Relaxed structures from a DFT study of interstitial F in Cu2O (Pn-3m)

They can include metastable forms and reference structures, such as a clean host or a free molecule. Learned potentials proposed many of the starting structures, and made any amorphous part.

A periodic cell (Cu36FO18, charge -1), relaxed in r2SCAN:
55
Lattice="0 -4.2466 -8.4931 -8.4931 0 4.2466 -4.2466 8.4931 0" pbc="T T T"
O -3.271 1.192 -7.602
Cu -2.236 0.202 -6.453
Cu -4.299 2.193 -6.442
Cu -4.354 -2.115 -6.292
Cu -6.414 4.248 -6.291
O -1.151 -0.759 -5.333
O -5.355 3.127 -5.261
O -9.348 3.193 -5.279
O -5.453 -1.113 -5.204
Cu -1.953 -2.015 -4.26
Cu -4.322 -0.011 -4.253
Cu -10.542 2.17 -4.328
Cu -8.105 4.175 -4.255
Cu -4.183 4.226 -4.333
Cu -6.773 -2.056 -4.235
Cu -8.528 -0.03 -4.205
Cu -6.399 2.07 -4.168
O -3.146 1.028 -3.272
F -9.552 5.32 -3.196
O -6.988 5.261 -3.173
O -7.849 -3.164 -3.129
O -7.45 0.997 -3.089
Cu -2.104 -0.071 -2.209
Cu -4.154 6.36 -2.231
Cu -8.745 -1.959 -2.129
Cu -6.285 -0.038 -2.101
Cu -4.2 1.987 -2.112
Cu -8.526 2.135 -2.121
Cu -6.11 4.114 -2.087
Cu -10.976 4.198 -2.1
Cu -8.086 6.388 -2.114
O -5.086 -1.068 -1.154
O -9.642 3.247 -1.165
O -5.29 7.322 -1.161
O -5.257 2.954 -0.955
Cu -10.66 2.176 -0.076
Cu -8.55 4.224 -0.055
Cu -6.344 6.258 -0.081
Cu -10.441 6.409 -0.104
Cu -4.171 0.007 0.021
Cu -0.229 -0.024 -0.009
Cu -2.242 2.183 0.029
Cu -4.27 4.19 -0.012
Cu -8.51 0.124 0.058
Cu -6.382 2.011 0.146
O -11.585 5.372 0.889
O -7.418 5.222 1.008
O -3.227 1.108 1.158
O -7.449 1.014 1.264
Cu -10.617 4.296 2.018
Cu -8.404 6.33 2.099
Cu -6.266 -0.039 2.213
Cu -6.44 4.184 2.163
Cu -8.559 2.114 2.259
O -9.685 3.245 3.193

A periodic cell (Cu36FO18, charge +1), relaxed in r2SCAN:
55
Lattice="0 -4.2466 -8.4931 -8.4931 0 4.2466 -4.2466 8.4931 0" pbc="T T T"
F -1.024 -3.14 -7.658
O -3.162 1.016 -7.386
Cu -4.489 -1.953 -6.365
Cu -2.008 -0.034 -6.396
Cu -4.258 2.118 -6.389
Cu -6.663 4.257 -6.34
O -0.836 -1.103 -5.449
O -5.366 3.243 -5.439
O -5.407 -0.776 -5.316
O -9.553 3.189 -5.265
Cu -1.932 -2.106 -4.367
Cu -8.542 0.022 -4.291
Cu -6.388 2.174 -4.341
Cu -4.277 4.237 -4.338
Cu -8.403 4.276 -4.309
Cu -6.173 -2.034 -4.222
Cu -4.274 0.121 -4.179
Cu -10.61 2.117 -4.197
Cu -12.317 4.132 -4.216
Cu -2.116 2.001 -4.098
O -7.377 1.04 -3.278
O -7.293 5.372 -3.31
O -6.95 -3.278 -3.152
O -3.183 0.999 -2.991
Cu -4.123 -2.1 -2.228
Cu -6.329 -0.049 -2.211
Cu -6.34 4.277 -2.185
Cu -4.12 6.354 -2.176
Cu -8.084 -2.168 -2.124
Cu -1.986 -0.048 -2.055
Cu -8.412 1.987 -2.096
Cu -4.271 2.096 -1.984
Cu -10.31 4.093 -2.046
O -5.25 -1.122 -1.156
O -5.398 3.204 -1.03
O -5.062 7.439 -1.038
O -9.45 2.946 -0.917
Cu -10.571 6.306 -0.106
Cu -6.261 6.415 -0.096
Cu -8.437 -0.012 -0.012
Cu -4.4 -0.001 0.004
Cu -2.487 2.245 0.012
Cu -8.466 4.2 0.003
Cu -4.261 4.216 0.035
Cu -6.471 2.156 0.05
O -7.483 5.466 0.901
O -11.651 5.258 0.957
O -3.538 1.128 1.128
O -7.496 1.079 1.151
Cu -10.674 4.232 2.115
Cu -6.488 4.438 2.055
Cu -8.504 6.485 2.053
Cu -6.414 0.011 2.203
Cu -8.601 2.169 2.157
O -9.688 3.189 3.245

A periodic cell (Cu36FO18, charge +1, atomic moments summing to 2.1 μB), relaxed in r2SCAN:
55
Lattice="0 -4.2466 -8.4931 -8.4931 0 4.2466 -4.2466 8.4931 0" pbc="T T T"
O -3.294 1.204 -7.601
Cu -2.293 0.18 -6.45
Cu -4.28 2.235 -6.436
Cu -4.39 -2.106 -6.324
Cu -6.449 4.274 -6.285
O -1.199 -0.793 -5.343
O -9.357 3.17 -5.292
O -5.344 3.187 -5.277
O -5.485 -1.083 -5.247
Cu -8.514 -0.062 -4.253
Cu -4.353 0.011 -4.29
Cu -10.549 2.147 -4.334
Cu -2.181 2.152 -4.341
Cu -4.163 4.234 -4.312
Cu -1.961 -2.055 -4.249
Cu -6.759 -2.042 -4.241
Cu -6.415 2.118 -4.22
Cu -8.124 4.126 -4.237
O -3.169 1.007 -3.282
F -9.531 5.332 -3.296
O -7.45 1.004 -3.166
O -7.008 5.214 -3.168
O -7.828 -3.149 -3.141
Cu -2.139 -0.104 -2.226
Cu -6.315 -0.05 -2.152
Cu -8.558 2.109 -2.183
Cu -4.147 6.354 -2.226
Cu -8.752 -1.968 -2.13
Cu -4.205 1.973 -2.111
Cu -6.117 4.087 -2.066
Cu -10.958 4.236 -2.11
Cu -8.116 6.334 -2.119
O -5.137 -1.11 -1.202
O -9.664 3.216 -1.208
O -5.296 7.336 -1.173
O -5.249 2.936 -0.944
Cu -8.571 4.21 -0.111
Cu -6.389 6.279 -0.14
Cu -10.464 6.359 -0.121
Cu -4.22 -0.037 -0.01
Cu -0.23 -0.016 -0.01
Cu -8.551 0.101 0.032
Cu -2.266 2.134 0.03
Cu -4.265 4.177 -0.009
Cu -6.392 1.989 0.133
O -7.449 5.229 0.937
O -11.562 5.337 0.94
O -3.289 1.069 1.143
O -7.459 0.969 1.225
Cu -10.59 4.236 2.043
Cu -6.471 4.202 2.101
Cu -8.432 6.317 2.054
Cu -6.286 -0.08 2.186
Cu -8.533 2.064 2.243
O -9.662 3.16 3.202

A periodic cell (Cu36FO18, atomic moments summing to 1.1 μB), relaxed in r2SCAN:
55
Lattice="0 -4.2466 -8.4931 -8.4931 0 4.2466 -4.2466 8.4931 0" pbc="T T T"
F -1.017 -3.147 -7.663
O -3.164 1.015 -7.384
Cu -4.492 -1.952 -6.36
Cu -2.01 -0.035 -6.397
Cu -4.255 2.122 -6.39
Cu -6.662 4.256 -6.34
O -0.839 -1.098 -5.447
O -5.365 3.242 -5.438
O -5.414 -0.773 -5.315
O -9.555 3.186 -5.263
Cu -1.93 -2.104 -4.367
Cu -8.542 0.018 -4.287
Cu -6.385 2.174 -4.34
Cu -4.275 4.24 -4.343
Cu -8.401 4.274 -4.306
Cu -6.175 -2.036 -4.22
Cu -4.277 0.121 -4.18
Cu -10.608 2.115 -4.193
Cu -12.312 4.127 -4.223
Cu -2.117 1.998 -4.101
O -7.376 1.04 -3.279
O -7.293 5.376 -3.311
O -6.957 -3.279 -3.149
O -3.185 0.998 -2.993
Cu -4.119 -2.1 -2.222
Cu -6.327 -0.05 -2.211
Cu -6.34 4.28 -2.189
Cu -4.123 6.351 -2.181
Cu -8.079 -2.159 -2.116
Cu -1.987 -0.047 -2.055
Cu -8.412 1.985 -2.097
Cu -4.273 2.098 -1.987
Cu -10.31 4.094 -2.046
O -5.247 -1.12 -1.155
O -5.401 3.207 -1.034
O -5.064 7.437 -1.043
O -9.453 2.943 -0.918
Cu -10.567 6.305 -0.104
Cu -6.26 6.413 -0.096
Cu -8.437 -0.01 -0.01
Cu -4.399 0.002 0.005
Cu -6.472 2.158 0.05
Cu -2.488 2.243 0.012
Cu -8.467 4.198 0.001
Cu -4.261 4.217 0.033
O -7.485 5.466 0.898
O -11.65 5.255 0.957
O -3.541 1.131 1.133
O -7.495 1.081 1.152
Cu -10.668 4.234 2.112
Cu -6.487 4.443 2.052
Cu -8.507 6.483 2.053
Cu -6.413 0.01 2.204
Cu -8.6 2.167 2.163
O -9.689 3.19 3.245

A periodic cell (Cu36FO18, atomic moments summing to 1.1 μB), relaxed in r2SCAN:
55
Lattice="0 -4.2466 -8.4931 -8.4931 0 4.2466 -4.2466 8.4931 0" pbc="T T T"
O -2.895 1.09 -7.499
Cu -4.114 2.128 -6.616
Cu -6.412 4.254 -6.647
Cu -2.002 -0.064 -6.391
Cu -4.247 -2.019 -6.288
Cu -6.349 0.066 -6.327
O -5.332 3.129 -5.732
O -9.426 3.326 -5.395
O -1.102 -1.268 -5.344
O -5.25 -0.917 -5.213
Cu -4.182 4.21 -4.663
Cu -6.417 2.072 -4.595
Cu -8.443 0.038 -4.293
Cu -10.42 2.206 -4.33
Cu -2.128 -2.234 -4.16
Cu -6.32 -2.053 -4.245
Cu -2.11 2.099 -4.217
Cu -8.438 4.319 -4.2
Cu -4.177 0.092 -4.111
O -7.394 -3.213 -3.324
O -7.374 1.13 -3.274
F -5.267 3.097 -3.212
O -3.133 1.138 -3.019
O -7.39 5.242 -3.009
Cu -4.206 6.238 -2.273
Cu -8.513 -2.272 -2.197
Cu -6.369 0.037 -2.192
Cu -8.469 2.115 -2.171
Cu -10.633 4.209 -2.192
Cu -2.074 -0.069 -2.121
Cu -8.489 6.38 -2.075
Cu -4.159 2.114 -1.77
Cu -6.418 4.223 -1.768
O -5.23 7.295 -1.158
O -5.352 -1.026 -1.088
O -9.584 3.13 -1.109
O -5.309 3.159 -0.669
Cu -10.638 6.321 -0.099
Cu -6.336 6.273 -0.078
Cu -8.596 -0.147 -0.038
Cu -4.332 0.092 -0.035
Cu -2.175 2.203 -0.039
Cu -8.503 4.183 -0.032
Cu -4.12 4.264 0.148
Cu -6.471 2.086 0.217
O -11.684 5.17 0.871
O -3.29 1.185 1.029
O -7.44 5.271 1.025
O -7.608 0.935 1.071
Cu -10.596 4.226 2.014
Cu -6.404 -0.01 2.085
Cu -8.593 2.075 2.123
Cu -8.419 6.414 2.085
O -9.549 3.241 3.167
Cu -12.672 8.426 4.107

A periodic cell (Cu36FO18, atomic moments summing to 1 μB), relaxed in r2SCAN:
55
Lattice="0 -4.2466 -8.4931 -8.4931 0 4.2466 -4.2466 8.4931 0" pbc="T T T"
O -3.139 0.956 -7.424
Cu -4.074 -2.228 -6.56
Cu -2.086 -0.129 -6.36
Cu -6.239 4.148 -6.449
Cu -4.265 1.941 -6.348
O -5.281 -1.323 -5.557
O -1.02 -1.202 -5.297
O -5.342 3.024 -5.312
O -9.583 3.198 -5.263
Cu -6.384 -2.464 -4.536
Cu -4.301 -0.152 -4.481
Cu -4.303 4.151 -4.276
Cu -2.209 -2.116 -4.207
Cu -10.613 2.095 -4.201
Cu -2.31 2.118 -4.156
Cu -8.592 4.297 -4.153
Cu -8.484 0.27 -4.136
Cu -6.498 2.232 -4.125
O -7.493 -3.37 -3.297
F -6.426 -0.977 -3.253
O -3.444 0.971 -3.271
O -7.6 5.435 -3.09
O -7.555 1.336 -2.925
Cu -2.314 -0.043 -2.24
Cu -4.41 2.106 -2.186
Cu -4.36 6.298 -2.193
Cu -8.514 -2.323 -2.139
Cu -10.733 4.218 -2.067
Cu -6.498 4.345 -2.074
Cu -4.348 -2.027 -1.903
Cu -8.658 2.339 -1.894
Cu -6.458 0.307 -1.769
O -5.439 7.415 -1.219
O -5.387 3.231 -1.094
O -5.401 -0.944 -0.811
O -9.742 3.324 -0.8
Cu -1.892 2.223 -0.055
Cu -4.329 8.366 -0.117
Cu -8.527 -0.053 0.007
Cu -6.441 2.142 -0.018
Cu -4.242 4.213 -0.032
Cu -6.414 6.397 -0.03
Cu -4.13 0.019 0.061
Cu -8.557 4.368 0.149
Cu -10.692 6.379 0.129
O -2.896 1.051 0.931
O -7.481 1.049 1.066
O -11.759 5.21 1.069
O -7.367 5.357 1.154
Cu -6.284 4.134 1.991
Cu -8.433 2.215 2.13
Cu -6.434 -0.019 2.159
Cu -10.599 4.296 2.164
Cu -8.436 6.393 2.239
O -9.375 3.382 3.194

A periodic cell (Cu36FO18, charge -1), relaxed in r2SCAN:
55
Lattice="0 -4.2466 -8.4931 -8.4931 0 4.2466 -4.2466 8.4931 0" pbc="T T T"
O -2.968 1.051 -7.248
Cu -1.955 -0.203 -6.358
Cu -6.446 4.209 -6.402
Cu -4.231 -2.067 -6.307
Cu -6.342 0.038 -6.301
Cu -4.142 2.073 -6.259
O -1.003 -1.438 -5.385
O -5.339 3.151 -5.366
O -5.188 -0.912 -5.235
Cu -2.119 -2.615 -4.388
Cu -6.235 -2.066 -4.272
Cu -10.597 2.09 -4.251
Cu -6.356 2.072 -4.256
Cu -8.617 4.03 -4.331
Cu -8.429 -0.023 -4.208
Cu -4.329 4.229 -4.228
Cu -4.323 0.335 -4.127
Cu -2.257 2.313 -4.106
F -2.783 -0.965 -3.393
O -7.259 -3.28 -3.348
O -7.545 4.957 -3.206
O -7.352 1.004 -3.122
O -3.362 1.453 -2.941
Cu -8.349 -2.299 -2.25
Cu -10.542 4.142 -2.195
Cu -6.315 -0.136 -2.102
Cu -8.5 1.979 -2.06
Cu -8.52 6.105 -2.103
Cu -4.347 6.419 -2.076
Cu -6.471 4.163 -1.979
Cu -2.233 0.349 -1.872
Cu -4.389 2.427 -1.83
O -5.272 -1.226 -1.042
O -9.574 3.078 -1.04
O -5.429 7.506 -1.044
O -5.44 3.371 -0.683
Cu -8.558 -0.219 -0.122
Cu -4.267 -0.075 0.004
Cu -2.166 2.143 0.026
Cu -8.508 4.187 -0.006
Cu -10.67 6.284 0.025
Cu -6.437 6.391 0.013
Cu -6.533 2.149 0.142
Cu -4.187 4.343 0.247
O -7.689 0.991 0.971
O -3.277 1.068 1.07
O -7.434 5.25 1.068
O -11.791 5.311 1.13
Cu -6.575 -0.043 2.001
Cu -8.566 6.311 2.045
Cu -8.657 2.088 2.097
Cu -10.669 4.31 2.207
O -9.716 7.379 3.003
O -9.561 3.235 3.23
Cu -8.483 -0.013 4.187

A periodic cell (Cu36FO18, charge -1), relaxed in r2SCAN:
55
Lattice="0 -4.2466 -8.4931 -8.4931 0 4.2466 -4.2466 8.4931 0" pbc="T T T"
Cu -0.168 -4.002 -8.27
O -3.167 1.218 -7.581
Cu -4.225 2.245 -6.465
Cu -4.279 -2.151 -6.302
Cu -2.272 0.225 -6.314
Cu -6.402 4.271 -6.343
O -9.224 2.8 -5.632
O -5.32 3.171 -5.307
O -5.341 -1.142 -5.17
O -1.38 -0.72 -5.003
Cu -10.414 1.961 -4.486
Cu -8.274 3.946 -4.452
Cu -2.195 2.184 -4.3
Cu -8.48 -0.018 -4.236
Cu -4.274 -0.01 -4.184
Cu -6.357 2.085 -4.226
Cu -4.256 4.236 -4.227
F -10.306 4.563 -4.244
Cu -2.292 -2.067 -4.13
Cu -6.644 -1.887 -4.032
O -3.146 1.061 -3.178
O -7.469 5.13 -3.233
O -7.439 1.064 -3.128
O -7.822 -2.817 -2.87
Cu -8.592 2.17 -2.212
Cu -6.363 4.138 -2.155
Cu -8.478 6.256 -2.181
Cu -6.33 -0.004 -2.108
Cu -2.06 0.061 -2.065
Cu -4.222 2.097 -2.114
Cu -4.154 6.468 -2.066
Cu -10.922 4.464 -2.009
Cu -8.862 -1.791 -1.822
O -9.745 3.24 -1.238
O -5.239 -1.119 -1.115
O -5.289 3.139 -1.039
O -5.178 7.568 -0.994
Cu -8.493 4.129 -0.219
Cu -4.213 4.279 -0.053
Cu -6.196 6.314 -0.113
Cu -4.226 -0.017 -0.027
Cu -2.171 2.163 -0.02
Cu -10.59 6.355 -0.021
Cu -6.282 2.047 0.076
Cu -8.533 0.127 0.189
O -7.151 4.979 0.729
O -3.218 1.091 1.063
O -11.702 5.341 1.067
O -7.278 0.995 1.218
Cu -8.213 6.007 1.798
Cu -6.144 -0.266 1.993
Cu -6.259 4.069 2.062
Cu -10.617 4.225 2.062
Cu -8.41 2.062 2.216
O -9.554 3.176 3.149

A periodic cell (Cu80FO40, charge -1), relaxed in r2SCAN:
121
Lattice="4.2466 8.4931 8.4931 8.4931 -4.2466 8.4931 4.2466 8.4931 -8.4931" pbc="T T T"
Cu 5.996 8.487 -6.351
Cu 6.486 10.625 -4.375
Cu 6.288 6.432 -4.346
O 5.22 5.386 -3.273
O 5.346 9.618 -3.332
Cu 6.315 4.334 -2.242
Cu 6.344 8.547 -2.222
Cu 8.555 10.571 -2.222
Cu 4.162 6.382 -2.149
Cu 8.41 6.399 -2.14
Cu 6.475 12.71 -2.126
O 7.342 7.483 -1.103
O 7.549 11.625 -1.099
O 3.045 3.112 -0.994
Cu 8.44 4.331 -0.069
Cu 6.316 6.374 -0.052
Cu 8.439 8.536 -0.068
Cu 6.418 10.608 -0.06
Cu 8.557 12.767 -0.068
Cu 1.727 2.194 0
Cu 4.176 4.183 -0.014
Cu 12.526 4.253 -0.036
Cu 10.505 6.422 -0.01
Cu 4.239 8.456 -0.022
F 3.2 1.044 0.998
O 5.321 5.233 0.987
O 5.341 9.535 0.977
O 9.508 9.616 0.968
O 9.541 13.912 0.978
O 0.621 1.13 1.116
O 9.462 5.352 1.067
Cu 10.576 12.823 2.043
Cu 4.664 2.142 2.108
Cu 8.599 2.135 2.102
Cu 2.211 4.201 2.104
Cu 6.41 4.196 2.068
Cu 10.526 4.27 2.118
Cu 4.29 6.317 2.064
Cu 6.384 8.511 2.097
Cu 10.544 8.638 2.127
Cu 8.45 10.618 2.094
Cu 6.404 12.707 2.136
Cu 8.474 14.965 2.067
Cu 8.458 6.436 2.151
Cu 12.448 6.506 2.197
O 3.068 -1.002 3.062
O 3.361 3.125 3.054
O 11.6 11.721 3.106
O 7.532 3.201 3.16
O 11.599 3.206 3.172
O 7.449 7.528 3.231
O 7.383 11.599 3.226
O 11.559 7.661 3.306
Cu 4.19 -0.008 4.124
Cu 6.422 2.092 4.138
Cu 10.593 2.119 4.247
Cu 4.356 4.193 4.157
Cu 8.56 4.257 4.245
Cu 12.733 4.284 4.159
Cu 6.425 6.383 4.239
Cu 10.574 10.685 4.24
Cu 8.432 12.735 4.222
Cu 12.659 12.761 4.194
Cu 8.538 -0.095 4.317
Cu 10.582 6.479 4.316
Cu 4.291 8.43 4.271
Cu 8.518 8.572 4.317
Cu 12.76 8.601 4.315
Cu 6.346 10.546 4.333
O 5.319 1.016 5.16
O 5.399 5.243 5.247
O 9.559 1.049 5.323
O 9.602 5.307 5.331
O 13.925 9.573 5.337
O 13.697 13.772 5.329
O 5.288 9.482 5.408
O 9.585 9.633 5.385
Cu 6.323 -0.009 6.3
Cu 6.464 4.234 6.35
Cu 4.318 6.31 6.282
Cu 12.821 6.388 6.299
Cu 12.807 10.678 6.297
Cu 14.824 12.695 6.308
Cu 8.46 -2.156 6.449
Cu 10.566 -0.044 6.403
Cu 8.525 2.124 6.389
Cu 10.624 4.231 6.408
Cu 8.578 6.392 6.404
Cu 6.446 8.474 6.433
Cu 10.659 8.529 6.427
Cu 8.429 10.628 6.429
O 15.938 11.608 7.287
O 11.705 11.8 7.253
O 7.343 -1.031 7.42
O 11.782 7.413 7.406
O 11.617 3.127 7.492
O 7.518 3.22 7.462
O 7.598 7.494 7.483
Cu 6.386 2.164 8.449
Cu 14.925 10.582 8.425
Cu 10.857 10.658 8.409
Cu 8.441 -0.037 8.536
Cu 8.56 4.286 8.545
Cu 6.455 6.443 8.467
Cu 10.68 6.406 8.509
Cu 8.922 8.428 8.461
Cu 12.87 8.465 8.451
Cu 10.564 2.061 8.565
O 13.899 9.546 9.536
O 9.517 0.993 9.64
O 9.607 5.363 9.607
O 10.029 9.521 9.55
Cu 8.474 2.138 10.629
Cu 10.645 4.247 10.632
Cu 12.794 6.268 10.623
Cu 8.449 6.407 10.595
Cu 10.916 8.409 10.669
O 11.753 3.163 11.623
O 11.777 7.248 11.795
Cu 10.708 2.111 12.709
Cu 10.588 6.282 12.796

A periodic cell (Cu80FO40, atomic moments summing to 1.1 μB), relaxed in r2SCAN:
121
Lattice="4.2466 8.4931 8.4931 8.4931 -4.2466 8.4931 4.2466 8.4931 -8.4931" pbc="T T T"
Cu 6.43 10.58 -4.335
Cu 6.343 6.238 -4.158
O 5.325 9.513 -3.306
O 5.197 5.24 -3.137
Cu 6.353 4.189 -2.161
Cu 6.335 8.479 -2.177
Cu 6.444 12.721 -2.162
Cu 4.165 6.385 -2.136
Cu 8.505 10.632 -2.143
Cu 8.467 6.33 -2.033
O 3.192 3.292 -1.197
O 7.361 7.453 -1.056
O 7.502 11.71 -1.047
Cu 4.212 4.312 -0.055
Cu 2.365 2.137 -0.044
Cu 8.328 4.262 -0.012
Cu 6.274 6.423 0.014
Cu 10.232 6.48 0
Cu 8.452 8.47 0.037
Cu 10.585 10.564 0.048
Cu 6.364 10.678 -0.04
Cu 8.551 12.773 0.031
F 11.711 5.315 0.798
O 5.397 1.061 1.022
O 5.241 9.639 0.974
O 1.536 0.966 1.069
O 5.237 5.333 1.073
O 9.153 5.413 1.129
O 9.528 9.507 1.126
O 9.614 13.83 1.104
Cu 2.151 4.181 2.045
Cu 4.352 2.137 2.09
Cu 8.523 2.214 2.057
Cu 6.317 4.27 2.125
Cu 10.305 4.291 2.125
Cu 13.143 6.332 2.09
Cu 4.209 6.42 2.141
Cu 10.7 8.451 2.086
Cu 6.264 8.645 2.13
Cu 8.46 10.624 2.12
Cu 10.656 12.719 2.134
Cu 8.464 14.888 2.083
Cu 2.418 -0.132 2.208
Cu 8.209 6.519 2.215
O 11.599 3.272 3.028
O 11.852 7.347 3.007
O 3.264 3.187 3.138
O 11.769 11.647 3.135
O 7.348 11.701 3.117
O 7.42 3.214 3.157
O 3.283 -1.287 3.334
O 7.291 7.671 3.3
Cu 10.573 2.207 4.119
Cu 12.712 4.248 4.121
Cu 10.739 6.39 4.117
Cu 12.841 8.423 4.121
Cu 8.447 0.015 4.221
Cu 6.367 2.137 4.202
Cu 4.315 4.241 4.205
Cu 8.515 4.306 4.171
Cu 10.711 10.603 4.215
Cu 8.401 12.74 4.208
Cu 4.274 -0.095 4.313
Cu 6.334 6.468 4.297
Cu 8.481 8.635 4.303
Cu 6.314 10.685 4.259
Cu 12.788 12.67 4.289
O 9.518 1.149 5.194
O 9.605 5.403 5.182
O 13.876 9.478 5.218
O 5.301 1.087 5.266
O 5.374 5.27 5.296
O 9.655 9.595 5.334
O 5.317 9.627 5.395
O 13.791 13.735 5.416
Cu 6.312 0.001 6.35
Cu 10.569 0.083 6.265
Cu 8.46 2.143 6.319
Cu 10.609 4.32 6.277
Cu 12.794 6.343 6.276
Cu 8.564 6.414 6.3
Cu 12.839 10.567 6.28
Cu 8.552 10.681 6.332
Cu 8.404 -2.075 6.386
Cu 6.403 4.203 6.374
Cu 4.346 6.354 6.36
Cu 6.407 8.526 6.41
Cu 10.706 8.483 6.351
Cu 14.962 12.697 6.395
O 11.736 11.618 7.313
O 11.603 3.238 7.385
O 7.508 7.417 7.406
O 11.771 7.4 7.386
O 16.116 11.711 7.441
O 7.271 -1.092 7.454
O 7.404 3.118 7.465
Cu 8.427 -0.042 8.432
Cu 10.581 2.12 8.433
Cu 12.685 4.303 8.421
Cu 10.662 6.358 8.425
Cu 8.608 8.473 8.44
Cu 12.799 8.513 8.43
Cu 10.705 10.584 8.429
Cu 14.971 10.659 8.425
Cu 8.491 4.2 8.472
Cu 6.429 6.384 8.5
Cu 4.675 8.386 8.464
O 9.566 0.979 9.46
O 9.585 5.287 9.467
O 13.82 9.652 9.454
Cu 14.852 8.573 10.534
Cu 8.528 2.044 10.551
Cu 10.626 4.255 10.582
Cu 12.687 6.405 10.594
Cu 10.635 8.476 10.621
Cu 8.562 6.247 10.651
O 11.697 3.272 11.709
O 11.62 7.386 11.726
Cu 10.664 2.123 12.706
Cu 12.742 4.33 12.804
Cu 10.596 6.308 12.824

A periodic cell (Cu36FO18, charge -1), relaxed in r2SCAN:
55
Lattice="0 -4.2466 -8.4931 -8.4931 0 4.2466 -4.2466 8.4931 0" pbc="T T T"
O -3.15 1.135 -7.425
Cu -4.346 -2.144 -6.44
Cu -2.087 0.046 -6.357
Cu -4.337 2.153 -6.449
Cu -6.459 4.356 -6.433
O -5.582 -1.278 -5.402
O -5.444 3.207 -5.419
O -9.693 3.307 -5.435
O -1.091 -1.071 -5.251
Cu -4.507 -0.159 -4.464
Cu -2.279 2.071 -4.401
Cu -6.601 -2.295 -4.274
Cu -10.669 2.228 -4.301
Cu -8.586 4.247 -4.299
Cu -4.287 4.153 -4.316
Cu -2.174 -2.19 -4.236
Cu -6.341 2.205 -4.167
Cu -8.296 0.328 -4.014
O -3.402 0.905 -3.531
O -7.643 -3.322 -3.174
O -7.46 5.172 -3.177
O -7.251 1.266 -2.86
Cu -2.322 -0.287 -2.503
Cu -4.247 2.03 -2.308
Cu -4.257 6.26 -2.242
Cu -8.592 -2.158 -2.106
Cu -10.731 4.241 -2.086
Cu -6.288 4.181 -2.134
Cu -8.448 6.314 -2.103
Cu -6.245 0.048 -1.929
Cu -8.473 2.268 -1.921
F -1.932 1.477 -1.542
O -5.364 7.361 -1.304
O -5.143 3.143 -1.106
O -5.199 -1.11 -0.972
O -9.638 3.297 -0.947
Cu -6.335 6.381 -0.108
Cu -4.364 8.369 -0.113
Cu -8.576 0.093 0.007
Cu -4.17 0.094 0
Cu -6.331 2.215 -0.019
Cu -4.139 4.276 -0.044
Cu -10.591 6.316 -0.002
Cu -8.519 4.349 0.094
Cu -1.96 2.564 0.21
O -7.568 1.276 1.003
O -3.127 1.277 0.98
O -11.663 5.187 0.984
O -7.39 5.459 1.071
Cu -6.537 0.145 2.034
Cu -6.451 4.256 2.095
Cu -8.515 6.535 2.062
Cu -8.459 2.45 2.154
Cu -10.475 4.447 2.188
O -9.317 3.627 3.347

A periodic cell (Cu36FO18, net moment 1 μB), relaxed in HSE06:
55
Lattice="0 -4.2466 -8.4931 -8.4931 0 4.2466 -4.2466 8.4931 0" pbc="T T T"
F -0.986 -3.312 -7.777
O -3.17 1.042 -7.399
Cu -2.034 -0.028 -6.394
Cu -4.255 2.13 -6.388
Cu -4.44 -1.948 -6.336
Cu -6.646 4.256 -6.342
O -0.858 -1.078 -5.43
O -5.377 3.222 -5.425
O -5.394 -0.787 -5.305
O -9.574 3.198 -5.253
Cu -1.958 -2.087 -4.359
Cu -4.265 4.222 -4.359
Cu -8.532 -0.001 -4.271
Cu -6.384 2.161 -4.314
Cu -8.416 4.278 -4.272
Cu -6.2 -2.037 -4.236
Cu -4.244 0.103 -4.185
Cu -10.626 2.124 -4.209
Cu -12.327 4.123 -4.247
Cu -2.099 2.006 -4.115
O -7.393 1.042 -3.261
O -7.302 5.386 -3.29
O -6.993 -3.297 -3.179
O -3.167 1.006 -3.009
Cu -4.123 -2.098 -2.189
Cu -6.335 -0.025 -2.189
Cu -6.343 4.284 -2.181
Cu -4.14 6.322 -2.198
Cu -8.13 -2.148 -2.138
Cu -8.418 2.017 -2.097
Cu -1.994 -0.043 -2.041
Cu -4.288 2.11 -2.039
Cu -10.337 4.104 -2.046
O -5.262 -1.106 -1.144
O -5.394 3.207 -1.045
O -5.055 7.415 -1.05
O -9.448 2.978 -0.922
Cu -10.563 6.315 -0.085
Cu -6.273 6.42 -0.075
Cu -8.43 -0.007 0.005
Cu -4.38 0.015 -0.006
Cu -6.446 2.152 0.05
Cu -2.473 2.248 0.007
Cu -8.462 4.219 0.01
Cu -4.28 4.249 0.016
O -11.65 5.245 0.943
O -7.481 5.462 0.934
O -3.519 1.132 1.137
O -7.476 1.084 1.16
Cu -10.653 4.231 2.094
Cu -6.464 4.432 2.062
Cu -8.535 6.456 2.075
Cu -6.391 0.027 2.196
Cu -8.565 2.162 2.192
O -9.679 3.199 3.236
